Relaxed structures: Nb14WFe

One point defect at a time was put into Nb14WFe: Fe-on-Nb antisite (site 1 of 5); Fe-on-Nb antisite (site 2 of 5); Nb vacancy (site 4 of 5). The perfect cell has 32 atoms. Its lattice was held, and the atoms relaxed.

A neutral Fe-on-Nb antisite (site 1 of 5) in Nb14WFe (P4/mmm), 32-atom cell, relaxed in r2SCAN:
{"group": "I4/mmm", "cell": {"a": 9.193, "c": 13.093}, "sites": [["Fe", "2a", 0, 0, 0], ["Fe", "4d", 0, 0.5, 0.25], ["Nb", "2b", 0, 0, 0.5], ["Nb", "4c", 0, 0.5, 0], ["Nb", "8f", 0.25, 0.25, 0.25], ["Nb", "8h", 0.249, 0.249, 0.5], ["Nb", "16n", 0, 0.2457, 0.1244], ["Nb", "16n", 0, 0.2555, 0.3698], ["W", "4e", 0, 0, 0.2502]]}

A neutral Fe-on-Nb antisite (site 1 of 5) in Nb14WFe (P4/mmm), 32-atom cell, relaxed in PBEsol:
{"group": "I4/mmm", "cell": {"a": 9.12, "c": 12.961}, "sites": [["Fe", "2a", 0, 0, 0], ["Fe", "4d", 0, 0.5, 0.25], ["Nb", "2b", 0, 0, 0.5], ["Nb", "4c", 0, 0.5, 0], ["Nb", "8f", 0.25, 0.25, 0.25], ["Nb", "8h", 0.2496, 0.2496, 0.5], ["Nb", "16n", 0, 0.2459, 0.1244], ["Nb", "16n", 0, 0.255, 0.3705], ["W", "4e", 0, 0, 0.25]]}

A neutral Fe-on-Nb antisite (site 2 of 5) in Nb14WFe (P4/mmm), 32-atom cell, relaxed in r2SCAN:
{"group": "I4/mmm", "cell": {"a": 9.193, "c": 13.093}, "sites": [["Fe", "2b", 0, 0, 0.5], ["Fe", "4e", 0, 0, 0.2528], ["Nb", "2a", 0, 0, 0], ["Nb", "4c", 0, 0.5, 0], ["Nb", "8f", 0.25, 0.25, 0.25], ["Nb", "8h", 0.2494, 0.2494, 0.5], ["Nb", "16n", 0, 0.2408, 0.3744], ["Nb", "16n", 0, 0.2508, 0.1289], ["W", "4d", 0, 0.5, 0.25]]}

A neutral Fe-on-Nb antisite (site 2 of 5) in Nb14WFe (P4/mmm), 32-atom cell, relaxed in PBEsol:
{"group": "I4/mmm", "cell": {"a": 9.12, "c": 12.961}, "sites": [["Fe", "2b", 0, 0, 0.5], ["Fe", "4e", 0, 0, 0.2514], ["Nb", "2a", 0, 0, 0], ["Nb", "4c", 0, 0.5, 0], ["Nb", "8f", 0.25, 0.25, 0.25], ["Nb", "8h", 0.2491, 0.2491, 0.5], ["Nb", "16n", 0, 0.2413, 0.3744], ["Nb", "16n", 0, 0.2508, 0.1283], ["W", "4d", 0, 0.5, 0.25]]}

A neutral Nb vacancy (site 4 of 5) in Nb14WFe (P4/mmm), 32-atom cell, spin-polarized, relaxed in r2SCAN:
{"group": "Fmmm", "cell": {"a": 13.001, "b": 13.001, "c": 13.093}, "sites": [["Fe", "8c", 0, 0.25, 0.25], ["Nb", "4b", 0, 0, 0.5], ["Nb", "8e", 0.25, 0.25, 0], ["Nb", "8f", 0.25, 0.25, 0.25], ["Nb", "8g", 0.2457, 0, 0.5], ["Nb", "8h", 0, 0.2465, 0.5], ["Nb", "8i", 0, 0, 0.2536], ["Nb", "32p", 0.1208, 0.1202, 0.1226], ["Nb", "32p", 0.1264, 0.1276, 0.3703], ["W", "8d", 0.25, 0, 0.25]]}

A neutral Nb vacancy (site 4 of 5) in Nb14WFe (P4/mmm), 32-atom cell, spin-polarized, relaxed in PBEsol:
{"group": "Fmmm", "cell": {"a": 12.898, "b": 12.898, "c": 12.961}, "sites": [["Fe", "8c", 0, 0.25, 0.25], ["Nb", "4b", 0, 0, 0.5], ["Nb", "8e", 0.25, 0.25, 0], ["Nb", "8f", 0.25, 0.25, 0.25], ["Nb", "8g", 0.2449, 0, 0.5], ["Nb", "8h", 0, 0.2475, 0.5], ["Nb", "8i", 0, 0, 0.2526], ["Nb", "32p", 0.1206, 0.1217, 0.1237], ["Nb", "32p", 0.1251, 0.1284, 0.3698], ["W", "8d", 0.25, 0, 0.25]]}
